Relaxed structures: Li2NbSbO6

In Li2NbSbO6, every Sb atom was replaced by P or Bi. Each began in the structure of Li2NbSbO6, and the atoms and the lattice relaxed within its symmetry.

Li2NbPO6 (R3), held on the lattice of Li2NbSbO6, relaxed in PBE (Quantum ESPRESSO):
{"group": "R3", "cell": {"a": 5.282, "c": 14.525}, "sites": [["Li", "3a", 0, 0, 0.4094], ["Li", "3a", 0, 0, 0.6423], ["Nb", "3a", 0, 0, 0.1657], ["O", "9b", 0.0217, 0.2851, 0.7587], ["O", "9b", 0.0316, 0.6285, 0.5604], ["P", "3a", 0, 0, 0.8255]]}
